Relaxed structures: CsGaS2

Films of CsGaS2 with (001) faces were cut to different thicknesses. Each has the bulk's composition, and bare surfaces. The in-plane lattice was held at the bulk's, and all atoms relaxed.

The (001) surface of CsGaS2 (C2/c), 11.0 Å film, relaxed in PBE (GPAW):
16
Lattice="7.3025 0.0118 0 -3.2197 6.5544 0 0 0 22.9892" pbc="T T F"
S -2.073 5.707 6.467
Cs 1.603 5.79 7.072
Ga 1.151 0.954 7.626
S 2.836 2.384 8.144
S -0.378 1.46 9.266
Ga 1.563 2.467 10.107
Cs 5.043 4.599 10.068
S 1.285 4.567 11.015
S 2.392 1.346 11.975
Cs 5.936 1.326 12.921
Ga 2.114 3.446 12.882
S 4.055 4.453 13.723
S 0.841 3.529 14.846
Ga 2.526 4.959 15.363
Cs 2.074 0.123 15.918
S 5.75 0.206 16.522

The (001) surface of CsGaS2 (C2/c), 16.6 Å film, relaxed in PBE (GPAW):
24
Lattice="7.3025 0.0118 0 -3.2197 6.5544 0 0 0 28.506" pbc="T T F"
S -2.088 5.709 6.474
Cs 1.598 5.793 7.073
Ga 1.143 0.965 7.617
S 2.841 2.381 8.13
S -0.39 1.51 9.242
Ga 1.561 2.495 10.084
Cs -2.227 4.592 10.073
S 1.34 4.618 10.965
S 2.328 1.364 11.963
Cs 5.926 1.112 12.881
Ga 2.102 3.493 12.86
S 4.103 4.314 13.721
S 0.8 3.571 14.785
Cs 2.196 0.218 15.625
Ga 2.801 4.391 15.646
S 2.574 6.521 16.543
S 3.563 3.267 17.541
Cs -0.173 3.281 18.433
Ga 3.342 5.389 18.422
S -2.009 6.363 19.264
S 2.061 5.503 20.376
Ga 6.979 0.365 20.889
Cs 3.305 2.092 21.433
S -0.312 2.164 22.032
